Crystal record: Eu5Re3Zn2 (I213)

The starting structure is that of Ce5Ru3Al2 (R3), with Ce replaced by Eu, Al replaced by Zn, and Ru replaced by Re.

Method
VASP relaxed the atoms and the lattice in PBE+U, with PBE PAW potentials (Zn, Eu, Re), a 520 eV cutoff, Gaussian smearing of 0.1 eV, U = 6 eV on Eu f and 4×4×4 k-points along the computed cell's own vectors. The spins are collinear and spin–orbit coupling is left out, so no moment has an orbital part. An atom's moment is the part within a sphere round it, so the atoms' moments needn't add up to the cell's. In a test, a search of spin orders like the one below ended with antiparallel spins for three in four known antiferromagnets, and with parallel ones for seven in eight ferromagnets.

Computing times, on virtual CPUs of a shared Intel Xeon server
Method | k-points | Work | Runs | Total CPU time
PBE+U (VASP) | 4×4×4 | 1 cell of 20 atoms, relaxed | 6 | 130 h
A total includes any relaxation, mostly from another method's geometry, and further runs for band edges, spin states, other properties or references, whose cells and meshes can differ.

The PBE+U formation energy is against the pure elements, each relaxed by the same method, and has no fitted corrections. In a test on known compounds, such values lay typically 0.05 eV per atom from measured enthalpies, and over 0.18 in one case of ten.

Results
Net spin moment of the 20-atom cell: PBE+U gives 61.10 μB
Formation energy: PBE+U gives 0.701 eV/atom
Volume: PBE+U gives 25.77 Å³ per atom

In PBE+U the state given has antiparallel spins that don't cancel, and no gap or one of under 0.1 eV. Its spins started with sizes of 7 μB on Eu. The crystal was first relaxed from a start with parallel spins, and two other patterns of signs were then tried at that geometry. The first state is the one given. The nearest other had antiparallel spins that don't cancel, with a net moment of 47.44 μB for this cell, and lay 20 meV per atom of Eu above it. An order that wasn't tried may lie lower. The relaxation kept the symmetry of the atoms and their starting spins. Any distortions of under 0.02 Å were then averaged out. The crystal started in the space group R3 and ended in I213.

As the formation energy is positive, the crystal is unstable against its elements in this method.

Structure
The crystal is cubic, I213 (No. 199), with a = 10.102 Å. These and the sites are of the conventional cell, and the computed one has 20 atoms.

Element | Site | Position | Spin moment in PBE+U (μB)
Zn | 8a | 0.2956, 0.2956, 0.2956 | 0.00
Eu | 12b | 0, 1/4, 0.4425 | 6.66
Eu | 8a | 0.1113, 0.1113, 0.1113 | 6.68
Re | 12b | 0, 1/4, 0.8609 | −1.54